Relaxed structures: H4PF

One point defect at a time was put into H4PF: H vacancy (next to 1 P); H vacancy (next to 1 F); F vacancy. The perfect cell has 36 atoms. Its lattice was held, and the atoms relaxed.

A neutral H vacancy (next to 1 P) in H4PF (P63mc), 36-atom cell, spin-polarized, relaxed in PBEsol:
35
Lattice="0 0 -9.2815 8.6172 4.9752 0 0 -9.9503 0" pbc="T T T"
F 2.872 -1.457 -8.993
F 0.006 -6.662 -8.912
F 5.739 3.289 -8.912
H 2.872 -1.525 -8.013
H 8.609 -1.667 -7.927
H 5.753 3.308 -7.927
P 2.872 -1.667 -5.975
P 5.773 -6.612 -5.899
P 8.589 -1.637 -5.899
H 1.804 -2.314 -5.287
H 3.941 -2.314 -5.287
H 1.035 -7.225 -5.174
H 4.71 -7.225 -5.174
H 5.773 -5.37 -5.198
H 7.514 -2.247 -5.187
H 2.872 -0.468 -5.203
H 8.589 -0.394 -5.198
H 6.848 2.728 -5.187
F 0.006 -3.309 -4.277
F 5.739 -3.309 -4.277
F 2.872 1.628 -4.265
H 0.02 -3.304 -3.289
H 5.725 -3.304 -3.289
H 2.872 1.6 -3.292
P 0.044 -3.293 -1.266
P 5.7 -3.293 -1.266
P 2.872 1.596 -1.223
H 1.104 -2.632 -0.575
H 4.641 -2.632 -0.575
H 0.09 -4.523 -0.547
H 5.655 -4.523 -0.547
H 6.782 -2.703 -0.547
H 7.58 2.272 -0.547
H 1.808 -7.906 -0.381
H 3.937 2.044 -0.381

A neutral H vacancy (next to 1 F) in H4PF (P63mc), 36-atom cell, spin-polarized, relaxed in PBEsol:
35
Lattice="0 0 -9.2815 8.6172 4.9752 0 0 -9.9503 0" pbc="T T T"
F 2.886 -1.606 -8.767
F 5.7 3.267 -8.766
H 2.875 -1.637 -7.773
H 5.72 3.295 -7.773
P 8.614 -1.644 -6.273
P 5.742 -6.613 -5.778
P 2.853 -1.676 -5.778
H 7.52 -2.208 -5.54
H 8.565 -0.419 -5.532
H 0.966 -7.188 -5.386
H 4.676 -7.235 -5.065
H 5.724 -5.366 -5.087
H 1.76 -2.277 -5.086
H 3.911 -2.314 -5.066
H 2.865 -0.442 -5.066
H 6.82 2.734 -5.066
F 5.59 -3.383 -4.167
F 8.592 1.823 -4.169
F 2.891 1.642 -4.054
H 5.647 -3.363 -3.186
H 8.602 1.76 -3.189
H 2.846 -8.284 -3.096
F 0.324 -6.827 -1.529
H 1.141 -7.3 -1.377
P 0.006 -3.31 -1.151
P 5.736 -3.338 -1.147
P 2.99 1.581 -0.933
H 0.009 -4.589 -0.526
H 6.843 -2.703 -0.518
H 5.785 -4.556 -0.406
H 1.085 -2.746 -0.408
H 4.708 -2.715 -0.378
H 7.57 2.242 -0.381
H 2.997 0.326 -0.245
H 4.08 2.202 -0.244

A neutral F vacancy in H4PF (P63mc), 36-atom cell, spin-polarized, relaxed in PBEsol:
{"group": "P31m", "cell": {"a": 9.95, "c": 9.281}, "sites": [["F", "2b", "1/3", "2/3", 0.9523], ["F", "3c", 0, 0.3085, 0.4515], ["H", "1a", 0, 0, 0.9288], ["H", "2b", "1/3", "2/3", 0.8469], ["H", "3c", 0, 0.1238, 0.6267], ["H", "3c", 0, 0.1512, 0.0476], ["H", "3c", 0, 0.2963, 0.3468], ["H", "6d", 0.1234, 0.4008, 0.0449], ["H", "6d", 0.2151, 0.5379, 0.5465], ["P", "1a", 0, 0, 0.7049], ["P", "2b", "1/3", "2/3", 0.624], ["P", "3c", 0, 0.2784, 0.1241]]}
